Relaxed structures: PdAl2

Biaxial strain was applied to PdAl2 in the (110) plane. Positive strain is tensile. The atoms and the rest of the lattice relaxed, so that the only stress is the imposed one.

PdAl2 (Fm-3m), relaxed in r2SCAN-L (VASP):
{"group": "Fm-3m", "cell": {"a": 5.909}, "sites": [["Al", "8c", 0.25, 0.25, 0.25], ["Pd", "4a", 0, 0, 0]]}

PdAl2 (Fm-3m), relaxed in HSE12s (our DFT code):
{"group": "Fm-3m", "cell": {"a": 5.896}, "sites": [["Al", "8c", 0.25, 0.25, 0.25], ["Pd", "4a", 0, 0, 0]]}

PdAl2 (Fm-3m), -0.5% biaxial strain in the (110) plane, relaxed in r2SCAN (our DFT code):
{"group": "Immm", "cell": {"a": 4.153, "b": 4.198, "c": 5.873}, "sites": [["Al", "4j", 0, 0.5, 0.2483], ["Pd", "2a", 0, 0, 0]]}

PdAl2 (Fm-3m), -0.5% biaxial strain in the (110) plane, relaxed in PBEsol (our DFT code):
{"group": "Immm", "cell": {"a": 4.143, "b": 4.189, "c": 5.859}, "sites": [["Al", "4j", 0, 0.5, 0.2483], ["Pd", "2a", 0, 0, 0]]}

PdAl2 (Fm-3m), -0.5% biaxial strain in the (110) plane, relaxed in r2SCAN-L (VASP):
{"group": "Immm", "cell": {"a": 4.157, "b": 4.205, "c": 5.879}, "sites": [["Al", "4j", 0, 0.5, 0.2479], ["Pd", "2a", 0, 0, 0]]}

PdAl2 (Fm-3m), -0.5% biaxial strain in the (110) plane, relaxed in HSE06 (our DFT code):
{"group": "Immm", "cell": {"a": 4.153, "b": 4.192, "c": 5.873}, "sites": [["Al", "4j", 0, 0.5, 0.2489], ["Pd", "2a", 0, 0, 0]]}

PdAl2 (Fm-3m), -0.5% biaxial strain in the (110) plane, relaxed in HSE12s (our DFT code):
{"group": "Immm", "cell": {"a": 4.148, "b": 4.187, "c": 5.866}, "sites": [["Al", "4j", 0, 0.5, 0.2489], ["Pd", "2a", 0, 0, 0]]}

PdAl2 (Fm-3m), -1% biaxial strain in the (110) plane, relaxed in r2SCAN (our DFT code):
{"group": "Immm", "cell": {"a": 4.132, "b": 4.219, "c": 5.843}, "sites": [["Al", "4j", 0, 0.5, 0.2468], ["Pd", "2a", 0, 0, 0]]}

PdAl2 (Fm-3m), -1% biaxial strain in the (110) plane, relaxed in PBEsol (our DFT code):
{"group": "Immm", "cell": {"a": 4.122, "b": 4.21, "c": 5.829}, "sites": [["Al", "4j", 0, 0.5, 0.2468], ["Pd", "2a", 0, 0, 0]]}

PdAl2 (Fm-3m), -1% biaxial strain in the (110) plane, relaxed in r2SCAN-L (VASP):
{"group": "Immm", "cell": {"a": 4.136, "b": 4.228, "c": 5.85}, "sites": [["Al", "4j", 0, 0.5, 0.2461], ["Pd", "2a", 0, 0, 0]]}

PdAl2 (Fm-3m), -1% biaxial strain in the (110) plane, relaxed in HSE06 (our DFT code):
{"group": "Immm", "cell": {"a": 4.132, "b": 4.211, "c": 5.843}, "sites": [["Al", "4j", 0, 0.5, 0.2477], ["Pd", "2a", 0, 0, 0]]}

PdAl2 (Fm-3m), -1% biaxial strain in the (110) plane, relaxed in HSE12s (our DFT code):
{"group": "Immm", "cell": {"a": 4.127, "b": 4.207, "c": 5.837}, "sites": [["Al", "4j", 0, 0.5, 0.2477], ["Pd", "2a", 0, 0, 0]]}

PdAl2 (Fm-3m), -1.5% biaxial strain in the (110) plane, relaxed in r2SCAN (our DFT code):
{"group": "Immm", "cell": {"a": 4.111, "b": 4.24, "c": 5.814}, "sites": [["Al", "4j", 0, 0.5, 0.2455], ["Pd", "2a", 0, 0, 0]]}

PdAl2 (Fm-3m), -1.5% biaxial strain in the (110) plane, relaxed in PBEsol (our DFT code):
{"group": "Immm", "cell": {"a": 4.101, "b": 4.231, "c": 5.8}, "sites": [["Al", "4j", 0, 0.5, 0.2454], ["Pd", "2a", 0, 0, 0]]}

PdAl2 (Fm-3m), -1.5% biaxial strain in the (110) plane, relaxed in LDA (GPAW):
{"group": "Immm", "cell": {"a": 4.069, "b": 4.198, "c": 5.754}, "sites": [["Al", "4j", 0, 0.5, 0.2455], ["Pd", "2a", 0, 0, 0]]}

PdAl2 (Fm-3m), -1.5% biaxial strain in the (110) plane, relaxed in r2SCAN-L (VASP):
{"group": "Immm", "cell": {"a": 4.115, "b": 4.25, "c": 5.82}, "sites": [["Al", "4j", 0, 0.5, 0.2448], ["Pd", "2a", 0, 0, 0]]}

PdAl2 (Fm-3m), -1.5% biaxial strain in the (110) plane, relaxed in HSE06 (our DFT code):
{"group": "Immm", "cell": {"a": 4.111, "b": 4.232, "c": 5.814}, "sites": [["Al", "4j", 0, 0.5, 0.2465], ["Pd", "2a", 0, 0, 0]]}

PdAl2 (Fm-3m), -1.5% biaxial strain in the (110) plane, relaxed in HSE12s (our DFT code):
{"group": "Immm", "cell": {"a": 4.107, "b": 4.228, "c": 5.808}, "sites": [["Al", "4j", 0, 0.5, 0.2465], ["Pd", "2a", 0, 0, 0]]}

PdAl2 (Fm-3m), -1.5% biaxial strain in the (110) plane, other dimensions held, relaxed in r2SCAN (our DFT code):
{"group": "Immm", "cell": {"a": 4.111, "b": 4.174, "c": 5.814}, "sites": [["Al", "4j", 0, 0.5, 0.2476], ["Pd", "2a", 0, 0, 0]]}

PdAl2 (Fm-3m), -1.5% biaxial strain in the (110) plane, other dimensions held, relaxed in PBEsol (our DFT code):
{"group": "Immm", "cell": {"a": 4.101, "b": 4.163, "c": 5.8}, "sites": [["Al", "4j", 0, 0.5, 0.2476], ["Pd", "2a", 0, 0, 0]]}

PdAl2 (Fm-3m), -1.5% biaxial strain in the (110) plane, other dimensions held, relaxed in r2SCAN-L (VASP):
{"group": "Immm", "cell": {"a": 4.115, "b": 4.178, "c": 5.82}, "sites": [["Al", "4j", 0, 0.5, 0.2474], ["Pd", "2a", 0, 0, 0]]}

PdAl2 (Fm-3m), -1.5% biaxial strain in the (110) plane, other dimensions held, relaxed in HSE06 (our DFT code):
{"group": "Immm", "cell": {"a": 4.111, "b": 4.174, "c": 5.814}, "sites": [["Al", "4j", 0, 0.5, 0.2482], ["Pd", "2a", 0, 0, 0]]}

PdAl2 (Fm-3m), -1.5% biaxial strain in the (110) plane, other dimensions held, relaxed in HSE12s (our DFT code):
{"group": "Immm", "cell": {"a": 4.107, "b": 4.169, "c": 5.808}, "sites": [["Al", "4j", 0, 0.5, 0.2482], ["Pd", "2a", 0, 0, 0]]}
